Crystal record: La3ZrO (Pm-3m)

La3ZrO was modelled from La3SnO (Pm-3m) by replacing Sn by Zr.

Method
We optimised the atoms and lattice with plane-wave r2SCAN in our DFT code, keeping the symmetry. For comparison we relaxed it with PBEsol (our DFT code).

Computing times, on virtual CPUs of a shared AMD EPYC server
Method | k-points | One run
r2SCAN (our DFT code) | 7×7×7 | 20 s on 1 CPU
PBEsol (our DFT code) | 7×7×7 | 14 s on 1 CPU
mTASK (VASP) | 7×7×7 | not given
HSE06 (our DFT code) | 6×6×6 | 44 s on 2 CPUs
HISS (our DFT code) | 6×6×6 | 49 s on 2 CPUs
One run is the wall time to compute the 5-atom cell from scratch, at fixed geometry with those k-points, plus any analysis of its bands, orbitals and charges, which differs between methods.

The plasma energy is the unscreened one, from the bands' slopes on the Fermi surface, which was sampled on a fine grid of its own, and not on the k-mesh. It is not the plasmon's energy, which is shifted by transitions between bands. Among metals that have been measured, Drude fits to optical data mostly come within 10% of such values for simple and noble metals. They are up to about 40% lower for transition metals and their compounds, and lower still for strongly correlated ones. The resistivity is only the part that phonons cause in a perfect, ordered crystal, by the Boltzmann equation with harmonic phonons and no thermal expansion. In tests, half of 74 compounds measured 1.1 to 2 times r2SCAN's value, or 1.2 to 2.1 times PBEsol's, in part from their defects. A quarter measured more, carbides often several times as much, and a few about a third less than was computed. Oxides are less sure: in IrO₂, both functionals give only about a quarter of a clean crystal's value. With a mean free path under about 3 nm a real metal's resistivity begins to saturate. That is left out, and may be why PBEsol puts titanium's and vanadium's about 25% high. Vanadium's is 60% high in r2SCAN, which makes its coupling too strong.

Properties
Method | Formation energy (eV/atom) | Volume per atom (Å³) | Resistivity from phonons at 300 K (mean over directions), in μΩ cm | Drude plasma energy (mean over directions), in eV
r2SCAN | −1.143 | 26.40 | 54.4 | 3.80
PBEsol | −1.090 | 25.04 | 42.1 | 4.15

It has no band gap in r2SCAN, and the states at the Fermi level are mainly La d and Zr d. It has none in HSE06 or HISS either. rSCAN in the program GPAW has no result, as it didn't converge within the allowed steps.

Stability
At 0 K, r2SCAN finds no imaginary vibration in a supercell of 40 atoms.

Structure
The crystal is cubic (Pm-3m). Its primitive cell in extended XYZ format, in Å:
5
Lattice="5.0916 0 0 0 5.0916 0 0 0 5.0916" pbc="T T T"
O 2.546 2.546 2.546
Zr 0 0 0
La 0 2.546 2.546
La 2.546 0 2.546
La 2.546 2.546 0